Computed properties of Cd4Zn2SeS3Te2 (Cm)

Cd4Zn2SeS3Te2 was derived from Cd2ZnS2Te (P3m1; itself made from CdS by substitution) by replacing 25% of the S by Se in an ordered pattern.

Method
VASP relaxed the cell in PBEsol, with PBE PAW potentials (S, Zn, Se, Cd, Te), a 450 eV cutoff, Gaussian smearing of 0.02 eV. That geometry also served for the hybrid HSE06 (VASP). A copy was also relaxed with the machine-learned potential MACE-MPA-0.

Computing times, on virtual CPUs of a shared Intel Xeon server
Method | k-points | One run
PBEsol (VASP) | 6×6×6 | 2.9 min on 4 CPUs
r2SCAN (VASP) | 6×6×6 | 6.7 min on 6 CPUs
HSE06 (VASP) | 4×4×4 | 28 min on 16 CPUs
MACE-MPA-0 | n/a | under 1 s on 1 CPU
One run is the wall time to compute the 12-atom cell from scratch, at fixed geometry with those k-points, plus any analysis of its bands, orbitals and charges, which differs between methods.

Spin-orbit coupling is left out of the properties listed below, though the crystal holds Te. The formation energy's elemental references include the S8 molecule.

Properties
Band gap (eV): PBEsol gives 0.00, HSE06 gives 0.56
Formation energy (eV/atom): PBEsol gives −0.470, MACE-MPA-0 gives −0.528
Volume per atom (Å³): PBEsol gives 26.38, MACE-MPA-0 gives 28.21
Bulk modulus (GPa): MACE-MPA-0 gives 41

It has no band gap in PBEsol. The force field Stillinger-Weber disagrees on the bulk modulus, giving 65 GPa.

Stability
At 0 K, MACE-MPA-0 finds no imaginary vibration in a supercell of 24 atoms. Its PBEsol energy of mixing from Cd2ZnS2Te and Cd2ZnSe2Te in the P3m1 structure is +9 meV/atom.

Structure
The crystal is monoclinic (Cm). Its primitive cell in extended XYZ format, in Å:
12
Lattice="-3.6195 2.0897 0 -3.618 -6.2665 -0.0029 3.6208 2.0921 10.4686" pbc="T T T"
Se 0.006 0.011 2.698
S -3.622 -2.094 2.741
S -2.406 -4.168 6.156
S -2.414 -0.002 6.152
Zn -1.209 2.086 6.739
Zn -1.2 -2.079 6.75
Cd -0.008 -0.014 0.101
Cd -3.613 -2.079 0.243
Cd -2.383 -4.128 3.624
Cd -2.439 -0.045 3.629
Te -1.225 2.058 9.368
Te -1.186 -2.055 9.36